Relaxed structures: YbPt3

In YbPt3, one Pt atom in 24 was replaced by Fe, Co or Ir. All runs used one cell of 32 atoms, in which the atoms and the lattice relaxed.

YbPt3 (Pm-3m), relaxed in PBEsol:
{"group": "Pm-3m", "cell": {"a": 4.039}, "sites": [["Pt", "3c", 0, 0.5, 0.5], ["Yb", "1a", 0, 0, 0]]}

Fe substituting for Pt in YbPt3 (Pm-3m), 1 in 24, spin-polarized, relaxed in PBEsol:
{"group": "P4/mmm", "cell": {"a": 8.082, "c": 8.047}, "sites": [["Fe", "1a", 0, 0, 0], ["Pt", "1b", 0, 0, 0.5], ["Pt", "1c", 0.5, 0.5, 0], ["Pt", "1d", 0.5, 0.5, 0.5], ["Pt", "2e", 0, 0.5, 0.5], ["Pt", "2f", 0, 0.5, 0], ["Pt", "8s", 0, 0.2463, 0.2426], ["Pt", "8t", 0.2483, 0.5, 0.2522], ["Yb", "4j", 0.2535, 0.2535, 0], ["Yb", "4k", 0.2478, 0.2478, 0.5]]}

Co substituting for Pt in YbPt3 (Pm-3m), 1 in 24, spin-polarized, relaxed in PBEsol:
{"group": "P4/mmm", "cell": {"a": 8.062, "c": 8.066}, "sites": [["Co", "1a", 0, 0, 0], ["Pt", "1b", 0, 0, 0.5], ["Pt", "1c", 0.5, 0.5, 0], ["Pt", "1d", 0.5, 0.5, 0.5], ["Pt", "2e", 0, 0.5, 0.5], ["Pt", "2f", 0, 0.5, 0], ["Pt", "8s", 0, 0.2462, 0.2445], ["Pt", "8t", 0.2485, 0.5, 0.251], ["Yb", "4j", 0.2508, 0.2508, 0], ["Yb", "4k", 0.2485, 0.2485, 0.5]]}

Ir substituting for Pt in YbPt3 (Pm-3m), 1 in 24, spin-polarized, relaxed in PBEsol:
{"group": "P4/mmm", "cell": {"a": 8.072, "c": 8.07}, "sites": [["Ir", "1a", 0, 0, 0], ["Pt", "1b", 0, 0, 0.5], ["Pt", "1c", 0.5, 0.5, 0], ["Pt", "1d", 0.5, 0.5, 0.5], ["Pt", "2e", 0, 0.5, 0.5], ["Pt", "2f", 0, 0.5, 0], ["Pt", "8s", 0, 0.2491, 0.2467], ["Pt", "8t", 0.2495, 0.5, 0.2509], ["Yb", "4j", 0.2506, 0.2506, 0], ["Yb", "4k", 0.249, 0.249, 0.5]]}
